Relaxed structures: Sc6CN2

In Sc6CN2, every Sc atom was replaced by In or Lu. Each began in the structure of Sc6CN2, and the atoms and the lattice relaxed within its symmetry.

Sc6CN2 (C2/m), relaxed in PBEsol (our DFT code):
{"group": "C2/m", "cell": {"a": 14.166, "b": 3.226, "c": 6.51, "beta": 104.08}, "sites": [["C", "2a", 0, 0, 0], ["N", "4i", 0.1683, 0.5, 0.3364], ["Sc", "4i", 0.0052, 0.5, 0.241], ["Sc", "4i", 0.1627, 0, 0.0981], ["Sc", "4i", 0.1721, 0, 0.571]]}

Sc6CN2 (C2/m), relaxed in vdW-DF3-opt1 (Quantum ESPRESSO):
{"group": "C2/m", "cell": {"a": 14.148, "b": 3.229, "c": 6.501, "beta": 103.91}, "sites": [["C", "2a", 0, 0, 0], ["N", "4i", 0.1683, 0.5, 0.3364], ["Sc", "4i", 0.0049, 0.5, 0.2417], ["Sc", "4i", 0.1631, 0, 0.0973], ["Sc", "4i", 0.1717, 0, 0.572]]}

Sc6CN2 (C2/m), relaxed in HISS (our DFT code):
{"group": "C2/m", "cell": {"a": 14.231, "b": 3.245, "c": 6.546, "beta": 104.06}, "sites": [["C", "2a", 0, 0, 0], ["N", "4i", 0.1686, 0.5, 0.3366], ["Sc", "4i", 0.0052, 0.5, 0.2395], ["Sc", "4i", 0.1626, 0, 0.0983], ["Sc", "4i", 0.1723, 0, 0.5715]]}

Sc6CN2 (C2/m), relaxed in HSE06 (our DFT code):
{"group": "C2/m", "cell": {"a": 14.255, "b": 3.248, "c": 6.555, "beta": 104.07}, "sites": [["C", "2a", 0, 0, 0], ["N", "4i", 0.1685, 0.5, 0.3364], ["Sc", "4i", 0.0052, 0.5, 0.2399], ["Sc", "4i", 0.1626, 0, 0.0986], ["Sc", "4i", 0.1724, 0, 0.5714]]}

In6CN2 (C2/m), relaxed in PBEsol (our DFT code):
{"group": "C2/m", "cell": {"a": 11.584, "b": 3.448, "c": 7.795, "beta": 99.53}, "sites": [["C", "2a", 0, 0, 0], ["In", "4i", 0.0329, 0.5, 0.8069], ["In", "4i", 0.1346, 0, 0.5327], ["In", "4i", 0.1961, 0, 0.1368], ["N", "4i", 0.1675, 0.5, 0.3402]]}

In6CN2 (C2/m), relaxed in vdW-DF3-opt1 (Quantum ESPRESSO):
{"group": "C2/m", "cell": {"a": 11.601, "b": 3.467, "c": 7.83, "beta": 99.3}, "sites": [["C", "2a", 0, 0, 0], ["In", "4i", 0.0332, 0.5, 0.8069], ["In", "4i", 0.1344, 0, 0.5329], ["In", "4i", 0.1964, 0, 0.137], ["N", "4i", 0.1673, 0.5, 0.3403]]}

In6CN2 (C2/m), relaxed in HSE06 (our DFT code):
{"group": "C2/m", "cell": {"a": 11.624, "b": 3.446, "c": 7.85, "beta": 99.97}, "sites": [["C", "2a", 0, 0, 0], ["In", "4i", 0.0331, 0.5, 0.8084], ["In", "4i", 0.1349, 0, 0.5311], ["In", "4i", 0.1958, 0, 0.138], ["N", "4i", 0.168, 0.5, 0.3408]]}

Lu6CN2 (C2/m), relaxed in PBEsol (our DFT code):
{"group": "C2/m", "cell": {"a": 14.906, "b": 3.385, "c": 6.845, "beta": 104.42}, "sites": [["C", "2a", 0, 0, 0], ["Lu", "4i", 0.0046, 0.5, 0.242], ["Lu", "4i", 0.1632, 0, 0.0954], ["Lu", "4i", 0.1711, 0, 0.5729], ["N", "4i", 0.1688, 0.5, 0.3369]]}

Lu6CN2 (C2/m), relaxed in HISS (our DFT code):
{"group": "C2/m", "cell": {"a": 15.098, "b": 3.43, "c": 6.945, "beta": 104.46}, "sites": [["C", "2a", 0, 0, 0], ["Lu", "4i", 0.0048, 0.5, 0.24], ["Lu", "4i", 0.1628, 0, 0.0963], ["Lu", "4i", 0.1715, 0, 0.5723], ["N", "4i", 0.1692, 0.5, 0.3372]]}

Lu6CN2 (C2/m), relaxed in HSE06 (our DFT code):
{"group": "C2/m", "cell": {"a": 15.128, "b": 3.436, "c": 6.957, "beta": 104.44}, "sites": [["C", "2a", 0, 0, 0], ["Lu", "4i", 0.0047, 0.5, 0.2403], ["Lu", "4i", 0.1629, 0, 0.0964], ["Lu", "4i", 0.1716, 0, 0.5724], ["N", "4i", 0.1691, 0.5, 0.337]]}

In6CN2 (C2/m), held on the lattice of Sc6CN2, relaxed in r2SCAN (our DFT code):
{"group": "C2/m", "cell": {"a": 14.282, "b": 3.257, "c": 6.569, "beta": 104.05}, "sites": [["C", "2a", 0, 0, 0], ["In", "4i", 0.0002, 0.5, 0.7494], ["In", "4i", 0.1644, 0, 0.5834], ["In", "4i", 0.1678, 0, 0.0794], ["N", "4i", 0.171, 0.5, 0.3342]]}

In6CN2 (C2/m), held on the lattice of Sc6CN2, relaxed in PBEsol (our DFT code):
{"group": "C2/m", "cell": {"a": 14.166, "b": 3.226, "c": 6.51, "beta": 104.08}, "sites": [["C", "2a", 0, 0, 0], ["In", "4i", 0.0005, 0.5, 0.7466], ["In", "4i", 0.1641, 0, 0.5854], ["In", "4i", 0.1681, 0, 0.078], ["N", "4i", 0.1707, 0.5, 0.3342]]}

In6CN2 (C2/m), held on the lattice of Sc6CN2, relaxed in HSE06 (our DFT code):
{"group": "C2/m", "cell": {"a": 14.254, "b": 3.248, "c": 6.555, "beta": 104.07}, "sites": [["C", "2a", 0, 0, 0], ["In", "4i", 0.0001, 0.5, 0.7501], ["In", "4i", 0.1646, 0, 0.5833], ["In", "4i", 0.1676, 0, 0.0799], ["N", "4i", 0.171, 0.5, 0.3343]]}
